Relaxed structures: YSc2AlN4

One point defect at a time was put into YSc2AlN4: N vacancy (next to 3 Sc and 3 Y); Al-on-Sc antisite. The perfect cell has 32 atoms. Its lattice was held, and the atoms relaxed.

A neutral N vacancy (next to 3 Sc and 3 Y) in YSc2AlN4 (R-3m), 32-atom cell, relaxed in r2SCAN:
{"group": "R3m", "cell": {"a": 6.375, "c": 31.087}, "sites": [["Al", "3a", 0, 0, 0.5], ["Al", "9b", 0.1687, 0.3373, 0.8325], ["N", "3a", 0, 0, 0.1314], ["N", "3a", 0, 0, 0.3803], ["N", "3a", 0, 0, 0.87], ["N", "9b", 0.0005, 0.5003, 0.381], ["N", "9b", 0.1667, 0.3335, 0.9523], ["N", "9b", 0.1668, 0.3336, 0.4646], ["N", "9b", 0.1677, 0.3355, 0.2031], ["Sc", "3a", 0, 0, 0.2454], ["Sc", "3a", 0, 0, 0.7556], ["Sc", "9b", 0.0006, 0.5003, 0.7555], ["Sc", "9b", 0.1714, 0.3427, 0.5758], ["Y", "3a", 0, 0, 0.9994], ["Y", "9b", 0.0032, 0.5016, 0.0013]]}

A neutral N vacancy (next to 3 Sc and 3 Y) in YSc2AlN4 (R-3m), 32-atom cell, relaxed in PBEsol:
{"group": "R3m", "cell": {"a": 6.342, "c": 30.891}, "sites": [["Al", "3a", 0, 0, 0], ["Al", "9b", 0.0038, 0.5019, 0.0007], ["N", "3a", 0, 0, 0.1199], ["N", "3a", 0, 0, 0.3689], ["N", "3a", 0, 0, 0.6299], ["N", "9b", 0.0002, 0.5001, 0.369], ["N", "9b", 0.0002, 0.5001, 0.881], ["N", "9b", 0.0021, 0.501, 0.63], ["N", "9b", 0.167, 0.334, 0.4523], ["Sc", "3a", 0, 0, 0.2545], ["Sc", "3a", 0, 0, 0.7445], ["Sc", "9b", 0.0093, 0.5047, 0.2574], ["Sc", "9b", 0.167, 0.334, 0.0779], ["Y", "3a", 0, 0, 0.5005], ["Y", "9b", 0.1681, 0.3363, 0.8321]]}

A neutral Al-on-Sc antisite in YSc2AlN4 (R-3m), 32-atom cell, relaxed in r2SCAN:
{"group": "R3m", "cell": {"a": 6.375, "c": 31.087}, "sites": [["Al", "3a", 0, 0, 0.2476], ["Al", "3a", 0, 0, 0.4974], ["Al", "9b", 0.1724, 0.3447, 0.8348], ["N", "3a", 0, 0, 0.1303], ["N", "3a", 0, 0, 0.3801], ["N", "3a", 0, 0, 0.6189], ["N", "3a", 0, 0, 0.8699], ["N", "9b", 0.0049, 0.5025, 0.1311], ["N", "9b", 0.0171, 0.5085, 0.8708], ["N", "9b", 0.167, 0.334, 0.7137], ["N", "9b", 0.1702, 0.3403, 0.9518], ["Sc", "3a", 0, 0, 0.7569], ["Sc", "9b", 0.0007, 0.5003, 0.2434], ["Sc", "9b", 0.0012, 0.5006, 0.7552], ["Y", "3a", 0, 0, 0.9983], ["Y", "9b", 0.1667, 0.3334, 0.3329]]}

A neutral Al-on-Sc antisite in YSc2AlN4 (R-3m), 32-atom cell, relaxed in PBEsol:
{"group": "R3m", "cell": {"a": 6.342, "c": 30.891}, "sites": [["Al", "3a", 0, 0, 0.502], ["Al", "3a", 0, 0, 0.7524], ["Al", "9b", 0.0092, 0.5046, 0.4988], ["N", "3a", 0, 0, 0.13], ["N", "3a", 0, 0, 0.3811], ["N", "3a", 0, 0, 0.6199], ["N", "3a", 0, 0, 0.87], ["N", "9b", 0.0004, 0.5002, 0.6196], ["N", "9b", 0.006, 0.503, 0.3815], ["N", "9b", 0.1686, 0.3372, 0.2024], ["N", "9b", 0.1744, 0.3489, 0.4625], ["Sc", "3a", 0, 0, 0.2434], ["Sc", "9b", 0.167, 0.334, 0.0898], ["Sc", "9b", 0.1672, 0.3345, 0.5781], ["Y", "3a", 0, 0, 0.0017], ["Y", "9b", 0.0001, 0.5, 0.0004]]}
